Relaxed structures: AgCu3As4S4

Biaxial strain was applied to AgCu3As4S4 in the (001) plane. Positive strain is tensile. Indices refer to the conventional cell of the ordered crystal (Pm). The atoms and the rest of the lattice relaxed, so that the only stress is the imposed one.

AgCu3As4S4 (Pm), -1% biaxial strain in the (001) plane, relaxed in PBEsol (GPAW):
{"group": "Pm", "cell": {"a": 5.439, "b": 3.756, "c": 11.543, "beta": 90.29}, "sites": [["Ag", "1b", 0.081, 0.5, 0.1731], ["As", "1a", 0.6561, 0, 0.9803], ["As", "1a", 0.8531, 0, 0.488], ["As", "1b", 0.1512, 0.5, 0.5226], ["As", "1b", 0.3558, 0.5, 0.9998], ["Cu", "1a", 0.5619, 0, 0.3329], ["Cu", "1a", 0.9352, 0, 0.8213], ["Cu", "1b", 0.4423, 0.5, 0.6762], ["S", "1a", 0.6723, 0, 0.6675], ["S", "1a", 0.7827, 0, 0.1675], ["S", "1b", 0.1707, 0.5, 0.8232], ["S", "1b", 0.3378, 0.5, 0.3476]]}

AgCu3As4S4 (Pm), -2% biaxial strain in the (001) plane, relaxed in PBEsol (GPAW):
{"group": "Pm", "cell": {"a": 5.384, "b": 3.718, "c": 11.644, "beta": 90.25}, "sites": [["Ag", "1b", 0.0847, 0.5, 0.1731], ["As", "1a", 0.6576, 0, 0.9809], ["As", "1a", 0.8519, 0, 0.4887], ["As", "1b", 0.1529, 0.5, 0.5222], ["As", "1b", 0.3538, 0.5, 0.9991], ["Cu", "1a", 0.5651, 0, 0.333], ["Cu", "1a", 0.9324, 0, 0.8215], ["Cu", "1b", 0.4394, 0.5, 0.676], ["S", "1a", 0.6736, 0, 0.6675], ["S", "1a", 0.7808, 0, 0.1671], ["S", "1b", 0.1717, 0.5, 0.8233], ["S", "1b", 0.3361, 0.5, 0.3476]]}

AgCu3As4S4 (Pm), -3% biaxial strain in the (001) plane, relaxed in PBEsol (GPAW):
{"group": "Pm", "cell": {"a": 5.329, "b": 3.68, "c": 11.749, "beta": 90.19}, "sites": [["Ag", "1b", 0.088, 0.5, 0.1732], ["As", "1a", 0.6593, 0, 0.9816], ["As", "1a", 0.8508, 0, 0.4894], ["As", "1b", 0.1548, 0.5, 0.5217], ["As", "1b", 0.3517, 0.5, 0.9985], ["Cu", "1a", 0.5685, 0, 0.3332], ["Cu", "1a", 0.9298, 0, 0.8214], ["Cu", "1b", 0.4363, 0.5, 0.6758], ["S", "1a", 0.6751, 0, 0.6675], ["S", "1a", 0.7785, 0, 0.1668], ["S", "1b", 0.1729, 0.5, 0.8234], ["S", "1b", 0.3342, 0.5, 0.3476]]}

AgCu3As4S4 (Pm), -3% biaxial strain in the (001) plane, other dimensions held, relaxed in PBEsol (GPAW):
{"group": "Pm", "cell": {"a": 5.329, "b": 3.68, "c": 11.446, "beta": 90.3}, "sites": [["Ag", "1b", 0.0828, 0.5, 0.1736], ["As", "1a", 0.6574, 0, 0.9793], ["As", "1a", 0.853, 0, 0.4865], ["As", "1b", 0.1514, 0.5, 0.5242], ["As", "1b", 0.3544, 0.5, 0.0004], ["Cu", "1a", 0.5627, 0, 0.3327], ["Cu", "1a", 0.934, 0, 0.8211], ["Cu", "1b", 0.4428, 0.5, 0.6766], ["S", "1a", 0.6743, 0, 0.6668], ["S", "1a", 0.7801, 0, 0.1674], ["S", "1b", 0.1719, 0.5, 0.823], ["S", "1b", 0.3351, 0.5, 0.3483]]}
